Relaxed structures: In4AlN5

Films of In4AlN5 with (010) faces were cut to different thicknesses. Each has the bulk's composition, and bare surfaces. Indices refer to the conventional cell of the ordered crystal (Cm). The in-plane lattice was held at the bulk's, and all atoms relaxed.

In4AlN5 (Cm), relaxed in r2SCAN+D3(BJ):
{"group": "Cm", "cell": {"a": 11.386, "b": 3.418, "c": 8.425, "beta": 119.45}, "sites": [["Al", "2a", 0.2997, 0.5, 0.2013], ["In", "2a", 0.0077, 0, 0.0075], ["In", "2a", 0.0928, 0.5, 0.3941], ["In", "2a", 0.2068, 0, 0.8153], ["In", "2a", 0.395, 0, 0.5859], ["N", "2a", 0.1032, 0.5, 0.6549], ["N", "2a", 0.2198, 0, 0.0821], ["N", "2a", 0.2918, 0.5, 0.4203], ["N", "2a", 0.405, 0, 0.8461], ["N", "2a", 0.4783, 0.5, 0.2425]]}

The (010) surface of In4AlN5 (Cm), 3.4 Å film, relaxed in HSE06:
20
Lattice="10.3086 -0.001 0 -2.3025 8.1015 0 0 0 14.713" pbc="T T F"
N -1.096 7.632 5.931
N 2.718 2.9 6.151
In -1.011 5.626 6.259
In 2.693 0.877 6.398
N 7.699 4.37 6.555
Al 1.116 3.33 6.852
In 8.294 2.502 7.102
N 0.763 5.037 7.084
In 4.001 4.116 7.151
N 3.971 6.138 7.341
N -0.032 2.088 7.372
In -0.002 0.066 7.562
N 7.069 0.986 7.629
In 1.988 6.553 7.611
Al 5.119 7.38 7.861
N 3.696 0.32 8.158
In 6.696 4.927 8.315
In 5.294 1.575 8.454
N 6.721 6.95 8.562
N 5.209 3.581 8.781

The (010) surface of In4AlN5 (Cm), 3.4 Å film, relaxed in PBEsol:
20
Lattice="10.3138 0 0 -2.3029 8.1119 0 0 0 14.713" pbc="T T F"
N -1.121 7.655 5.924
N 2.705 2.901 6.125
In -1.011 5.642 6.277
In 2.696 0.872 6.408
N 7.7 4.367 6.532
Al 1.121 3.331 6.897
In 8.32 2.51 7.133
In 4.017 4.114 7.108
N 0.75 5.045 7.137
N 3.989 6.148 7.231
N -0.017 2.092 7.482
In 0.012 0.058 7.605
N 7.059 0.99 7.576
In 2.012 6.566 7.58
Al 5.127 7.387 7.816
N 3.694 0.311 8.181
In 6.701 4.928 8.305
In 5.297 1.586 8.436
N 6.71 6.957 8.588
N 5.187 3.6 8.789

The (010) surface of In4AlN5 (Cm), 3.4 Å film, relaxed in r2SCAN:
20
Lattice="10.3405 -0.0036 0 -2.3117 8.1305 0 0 0 14.713" pbc="T T F"
N -1.101 7.662 5.914
N 2.719 2.914 6.155
In -1.016 5.645 6.256
In 2.711 0.878 6.387
N 7.711 4.384 6.542
Al 1.12 3.342 6.874
In 8.319 2.509 7.103
In 4.026 4.129 7.145
N 0.752 5.049 7.117
N 3.983 6.16 7.326
N -0.031 2.096 7.387
In 0.011 0.065 7.568
N 7.078 0.982 7.596
In 1.993 6.576 7.61
Al 5.135 7.405 7.839
N 3.697 0.32 8.171
In 6.726 4.941 8.326
In 5.31 1.578 8.457
N 6.734 6.977 8.558
N 5.225 3.595 8.799

The (010) surface of In4AlN5 (Cm), 3.4 Å film, relaxed in r2SCAN+D3(BJ):
20
Lattice="10.3052 -0.009 0 -2.3081 8.1062 0 0 0 14.713" pbc="T T F"
N -1.129 7.646 5.906
N 2.718 2.903 6.123
In -1.039 5.628 6.237
In 2.702 0.868 6.359
N 7.663 4.355 6.556
Al 1.124 3.332 6.855
In 8.3 2.495 7.136
In 4.034 4.112 7.107
N 0.746 5.039 7.065
N 3.985 6.143 7.293
N -0.014 2.095 7.42
In 0.035 0.064 7.606
N 7.053 0.982 7.648
In 1.993 6.553 7.577
Al 5.123 7.38 7.858
N 3.665 0.307 8.157
In 6.7 4.916 8.354
In 5.268 1.57 8.476
N 6.716 6.951 8.59
N 5.177 3.588 8.807

The (010) surface of In4AlN5 (Cm), 5.1 Å film, relaxed in HSE06:
30
Lattice="10.3086 -0.001 0 -2.3025 8.1015 0 0 0 16.4259" pbc="T T F"
N 8.036 4.394 6.398
N -1.147 7.638 6.401
N 7.08 0.973 6.507
N 3.68 6.19 6.491
In 2.618 0.943 6.619
In 8.522 2.412 6.606
N 2.177 2.944 6.606
In 3.824 4.166 6.628
In -0.667 5.654 6.602
Al 5.033 7.327 6.802
N 4.003 0.414 8.213
In 5.814 1.534 8.213
N -0.324 2.105 8.213
Al 1.185 3.265 8.213
N 5.198 3.565 8.213
In 6.891 4.832 8.213
N 0.707 5.107 8.213
In 2.346 6.501 8.213
N 6.222 6.891 8.213
In 8.009 8.085 8.213
Al 5.033 7.327 9.624
In 2.618 0.943 9.807
In 8.522 2.412 9.82
N 2.177 2.944 9.819
In 3.824 4.166 9.798
In -0.667 5.654 9.824
N 7.08 0.973 9.919
N 3.68 6.19 9.935
N 8.036 4.394 10.028
N -1.147 7.638 10.025

The (010) surface of In4AlN5 (Cm), 5.1 Å film, relaxed in PBEsol:
30
Lattice="10.3138 0 0 -2.3029 8.1119 0 0 0 16.4259" pbc="T T F"
N 8.028 4.407 6.368
N -1.164 7.654 6.371
N 7.074 0.976 6.483
N 3.676 6.201 6.469
In 2.619 0.943 6.62
In 8.522 2.419 6.608
N 2.169 2.951 6.59
In 3.829 4.171 6.63
In -0.668 5.666 6.605
Al 5.045 7.333 6.796
N 4.013 0.408 8.213
In 5.829 1.53 8.213
N -0.32 2.109 8.213
Al 1.194 3.267 8.213
N 5.213 3.565 8.213
In 6.912 4.834 8.213
N 0.713 5.111 8.213
In 2.36 6.502 8.213
N 6.238 6.897 8.213
In -2.287 8.096 8.213
Al 5.045 7.333 9.63
In 2.619 0.943 9.806
In 8.522 2.419 9.818
N 2.169 2.951 9.835
In 3.829 4.171 9.796
In -0.668 5.666 9.821
N 7.074 0.976 9.943
N 3.676 6.201 9.957
N 8.028 4.407 10.058
N -1.164 7.654 10.055

The (010) surface of In4AlN5 (Cm), 5.1 Å film, relaxed in r2SCAN:
30
Lattice="10.3405 -0.0036 0 -2.3117 8.1305 0 0 0 16.4259" pbc="T T F"
N 8.052 4.411 6.384
N -1.162 7.667 6.388
N 7.102 0.97 6.499
N 3.692 6.214 6.484
In 2.628 0.946 6.61
In 8.549 2.419 6.598
N 2.176 2.957 6.605
In 3.837 4.179 6.618
In -0.668 5.674 6.594
Al 5.052 7.349 6.795
N 4.018 0.411 8.213
In 5.836 1.537 8.213
N -0.321 2.118 8.213
Al 1.189 3.276 8.213
N 5.216 3.574 8.213
In 6.915 4.848 8.213
N 0.709 5.117 8.213
In 2.353 6.518 8.213
N 6.237 6.915 8.213
In -2.308 8.118 8.213
Al 5.052 7.349 9.631
In 2.628 0.946 9.816
In 8.549 2.419 9.828
N 2.176 2.957 9.821
In 3.837 4.179 9.807
In -0.668 5.674 9.832
N 7.102 0.97 9.927
N 3.692 6.214 9.942
N 8.052 4.411 10.042
N -1.162 7.667 10.038

The (010) surface of In4AlN5 (Cm), 5.1 Å film, relaxed in r2SCAN+D3(BJ):
30
Lattice="10.3052 -0.009 0 -2.3081 8.1062 0 0 0 16.4259" pbc="T T F"
N 8.017 4.394 6.378
N -1.168 7.645 6.382
N 7.074 0.964 6.494
N 3.672 6.194 6.478
In 2.622 0.941 6.607
In 8.524 2.407 6.593
N 2.161 2.948 6.602
In 3.827 4.162 6.615
In -0.665 5.657 6.589
Al 5.033 7.322 6.792
N 4.002 0.407 8.213
In 5.82 1.529 8.213
N -0.323 2.112 8.213
Al 1.183 3.265 8.213
N 5.196 3.56 8.213
In 6.894 4.828 8.213
N 0.7 5.102 8.213
In 2.345 6.494 8.213
N 6.21 6.889 8.213
In -2.3 8.092 8.213
Al 5.033 7.322 9.634
In 2.622 0.941 9.819
In 8.524 2.407 9.832
N 2.161 2.948 9.824
In 3.827 4.162 9.811
In -0.665 5.657 9.837
N 7.074 0.964 9.932
N 3.672 6.194 9.948
N 8.017 4.394 10.048
N -1.168 7.645 10.044

The (010) surface of In4AlN5 (Cm), 6.9 Å film, relaxed in HSE06:
40
Lattice="10.3086 -0.001 0 -2.3025 8.1015 0 0 0 18.1389" pbc="T T F"
N 8.012 4.42 6.386
N -1.166 7.632 6.415
N 7.088 0.98 6.52
N 3.698 6.188 6.503
In 8.507 2.445 6.648
N 2.179 2.922 6.634
In 2.61 0.922 6.678
In 3.806 4.16 6.653
In -0.676 5.653 6.663
Al 5.014 7.344 6.896
In 5.796 1.551 8.121
In 6.844 4.887 8.122
In 2.347 6.476 8.146
In 10.286 -0.002 8.162
N 4.007 0.397 8.198
N -0.359 2.126 8.2
Al 1.171 3.249 8.181
N 5.176 3.576 8.183
N 0.7 5.091 8.197
N 6.17 6.938 8.293
N 2.167 2.888 9.846
N 7.006 1.039 9.942
N 8.01 4.447 9.941
N 3.644 6.176 9.939
In 2.841 0.837 10.017
In 8.653 2.425 9.992
In 3.98 4.05 9.977
In -0.51 5.602 10.018
Al 5.174 7.3 9.958
N -1.129 7.627 9.956
Al 1.011 3.294 11.243
In 10.112 0.109 11.486
In 5.63 1.602 11.476
In 6.613 4.973 11.461
In 2.201 6.496 11.491
N 6.182 6.972 11.505
N -0.305 2.137 11.636
N 0.782 5.031 11.619
N 5.14 3.581 11.724
N 4.009 0.37 11.753

The (010) surface of In4AlN5 (Cm), 6.9 Å film, relaxed in PBEsol:
40
Lattice="10.3138 0 0 -2.3029 8.1119 0 0 0 18.1389" pbc="T T F"
N 8.003 4.435 6.364
N -1.185 7.645 6.386
N 7.083 0.985 6.492
N 3.691 6.201 6.478
N 2.168 2.928 6.615
In 2.607 0.922 6.675
In 8.507 2.454 6.659
In 3.806 4.166 6.655
In -0.678 5.664 6.676
Al 5.022 7.353 6.887
In 5.806 1.552 8.114
In 6.858 4.893 8.126
In 2.355 6.48 8.142
N 4.015 0.394 8.191
N -0.352 2.127 8.205
Al 1.182 3.25 8.183
N 5.186 3.579 8.184
N 0.707 5.093 8.204
In 7.995 8.11 8.161
N 6.181 6.947 8.292
N 2.175 2.891 9.847
N 7.015 1.037 9.935
N 8.021 4.45 9.948
N 3.654 6.183 9.933
In 2.853 0.837 10.012
In 8.663 2.424 9.997
In 3.99 4.054 9.978
In -0.502 5.607 10.025
Al 5.187 7.306 9.955
N -1.122 7.635 9.955
Al 1.017 3.297 11.252
In 10.115 0.11 11.484
In 5.63 1.608 11.463
In 6.612 4.978 11.464
In 2.199 6.51 11.48
N 6.174 6.984 11.524
N 0.775 5.04 11.647
N -0.315 2.145 11.661
N 3.997 0.379 11.775
N 5.123 3.589 11.753

The (010) surface of In4AlN5 (Cm), 6.9 Å film, relaxed in r2SCAN:
40
Lattice="10.3405 -0.0036 0 -2.3117 8.1305 0 0 0 18.1389" pbc="T T F"
N 8.027 4.437 6.373
N -1.182 7.659 6.399
N 7.111 0.978 6.509
N 3.71 6.213 6.493
In 8.535 2.453 6.643
N 2.179 2.933 6.633
In 3.819 4.174 6.642
In 2.617 0.923 6.665
In -0.676 5.672 6.658
Al 5.032 7.368 6.885
In 5.815 1.556 8.114
In 6.866 4.905 8.123
In 2.352 6.495 8.142
In 10.317 -0.003 8.159
N 4.02 0.395 8.193
N -0.354 2.137 8.202
Al 1.177 3.259 8.183
N 5.193 3.587 8.183
N 0.704 5.1 8.2
N 6.182 6.964 8.29
N 2.168 2.9 9.849
N 7.03 1.033 9.939
N 8.035 4.459 9.946
N 3.661 6.2 9.936
In 2.852 0.842 10.016
In 8.678 2.428 9.997
In 3.991 4.064 9.98
In -0.511 5.623 10.025
Al 5.191 7.322 9.956
N -1.133 7.654 9.955
Al 1.017 3.305 11.254
In 10.145 0.107 11.497
In 5.65 1.605 11.481
In 6.632 4.987 11.474
In 2.209 6.52 11.496
N 6.194 6.996 11.506
N -0.305 2.149 11.646
N 0.785 5.045 11.63
N 5.144 3.592 11.74
N 4.013 0.374 11.766

The (010) surface of In4AlN5 (Cm), 6.9 Å film, relaxed in r2SCAN+D3(BJ):
40
Lattice="10.3052 -0.009 0 -2.3081 8.1062 0 0 0 18.1389" pbc="T T F"
N 7.993 4.42 6.368
N -1.189 7.637 6.393
N 7.084 0.972 6.502
N 3.69 6.192 6.486
In 8.511 2.441 6.64
N 2.164 2.925 6.631
In 3.807 4.157 6.638
In 2.61 0.919 6.662
In -0.673 5.655 6.656
Al 5.013 7.341 6.881
In 5.799 1.547 8.113
In 6.844 4.886 8.124
In 2.343 6.472 8.142
In 10.284 -0.009 8.161
N 4.005 0.392 8.193
N -0.355 2.13 8.206
Al 1.172 3.248 8.186
N 5.172 3.573 8.184
N 0.696 5.084 8.203
N 6.156 6.939 8.291
N 2.157 2.89 9.848
N 7.003 1.026 9.936
N 8.004 4.44 9.946
N 3.643 6.178 9.933
In 2.846 0.837 10.015
In 8.65 2.414 9.997
In 3.977 4.048 9.978
In -0.508 5.605 10.026
Al 5.17 7.296 9.953
N -1.135 7.631 9.954
Al 1.015 3.293 11.258
In 10.114 0.099 11.501
In 5.633 1.598 11.483
In 6.608 4.968 11.477
In 2.204 6.498 11.499
N 6.162 6.973 11.508
N 0.777 5.029 11.637
N -0.309 2.144 11.653
N 5.117 3.579 11.746
N 3.994 0.372 11.771
